Tetragonal CaLa2InN from first principles

This crystal was built from SrLa2InN (P4/mmm) by replacing Sr by Ca.

Our DFT code relaxed the cell in r2SCAN, with our DFT code's soft PAW datasets, plane waves to 500 eV, Gaussian smearing of 0.1 eV. A copy was also relaxed with PBEsol (our DFT code).

Computing times, on virtual CPUs of a shared AMD EPYC server
Method | k-points | One run
r2SCAN (our DFT code) | 7×7×7 | 25 s on 1 CPU
PBEsol (our DFT code) | 7×7×7 | 22 s on 1 CPU
r2SCAN+SOC (our DFT code) | 7×7×7 | 50 s on 1 CPU
MS-B86bl (VASP) | 7×7×7 | not given
HSE06 (our DFT code) | 6×6×6 | 52 s on 2 CPUs
One run is the wall time to compute the 5-atom cell from scratch, at fixed geometry with those k-points, plus any analysis of its bands, orbitals and charges, which differs between methods.

The plasma energy is the unscreened one, from the bands' slopes on the Fermi surface, which was sampled on a fine grid of its own, and not on the k-mesh. It is not the plasmon's energy, which is shifted by transitions between bands. Among metals that have been measured, Drude fits to optical data mostly come within 10% of such values for simple and noble metals. They are up to about 40% lower for transition metals and their compounds, and lower still for strongly correlated ones. The mean over directions is a root mean square. The resistivity is only the part that phonons cause in a perfect, ordered crystal, by the Boltzmann equation with harmonic phonons and no thermal expansion. In tests, half of 74 compounds measured 1.1 to 2 times r2SCAN's value, or 1.2 to 2.1 times PBEsol's, in part from their defects. A quarter measured more, carbides often several times as much, and a few about a third less than was computed. The mean over directions is the inverse of the mean conductivity, and is near a polycrystal's value.

data_CaLa2InN
_symmetry_space_group_name_H-M 'P4/mmm'
_symmetry_Int_Tables_number 123
_cell_length_a 5.132
_cell_length_b 5.132
_cell_length_c 4.965
_cell_angle_alpha 90
_cell_angle_beta 90
_cell_angle_gamma 90
loop_
_atom_site_label
_atom_site_fract_x
_atom_site_fract_y
_atom_site_fract_z
N1 0 0 0.5
Ca1 0 0 0
In1 0.5 0.5 0
La1 0 0.5 0.5

At 0 K, r2SCAN finds no imaginary vibration in a supercell of 40 atoms.

Formation energy (eV/atom): r2SCAN gives −1.009, PBEsol gives −0.885
Volume per atom (Å³): r2SCAN gives 26.15, PBEsol gives 25.15
Resistivity from phonons at 300 K (mean over directions), in μΩ cm: PBEsol gives 78.3
Drude plasma energy (mean over directions), in eV: r2SCAN gives 1.68, PBEsol gives 2.28

It has no band gap in r2SCAN, and the states at the Fermi level are mainly La d and In p. It has none in HSE06 either. LDA in the program GPAW has no result, as it didn't converge within the allowed steps.